Relaxed structures: YPtBi

In YPtBi, every Pt atom was replaced by Ni or Pd. Each began in the structure of YPtBi, and the atoms and the lattice relaxed within its symmetry.

YPtBi (F-43m), relaxed in BLYP (SIESTA):
{"group": "F-43m", "cell": {"a": 6.854}, "sites": [["Bi", "4a", 0, 0, 0], ["Pt", "4d", 0.25, 0.25, 0.75], ["Y", "4b", 0, 0, 0.5]]}

YNiBi (F-43m), relaxed in BLYP (SIESTA):
{"group": "F-43m", "cell": {"a": 6.57}, "sites": [["Bi", "4a", 0, 0, 0], ["Ni", "4c", 0.25, 0.25, 0.25], ["Y", "4b", 0, 0, 0.5]]}

YPdBi (F-43m), relaxed in BLYP (SIESTA):
{"group": "F-43m", "cell": {"a": 6.85}, "sites": [["Bi", "4a", 0, 0, 0], ["Pd", "4d", 0.25, 0.25, 0.75], ["Y", "4b", 0, 0, 0.5]]}

YNiBi (F-43m), held on the lattice of YPtBi, spin-polarized, relaxed in PBEsol (VASP):
{"group": "F-43m", "cell": {"a": 6.649}, "sites": [["Bi", "4a", 0, 0, 0], ["Ni", "4c", 0.25, 0.25, 0.25], ["Y", "4b", 0, 0, 0.5]]}

YNiBi (F-43m), held on the lattice of YPtBi, spin-polarized, relaxed in PBE (Quantum ESPRESSO):
{"group": "F-43m", "cell": {"a": 6.741}, "sites": [["Bi", "4a", 0, 0, 0], ["Ni", "4c", 0.25, 0.25, 0.25], ["Y", "4b", 0, 0, 0.5]]}

YNiBi (F-43m), held on the lattice of YPtBi, spin-polarized, relaxed in BLYP (SIESTA):
{"group": "F-43m", "cell": {"a": 6.854}, "sites": [["Bi", "4a", 0, 0, 0], ["Ni", "4c", 0.25, 0.25, 0.25], ["Y", "4b", 0, 0, 0.5]]}
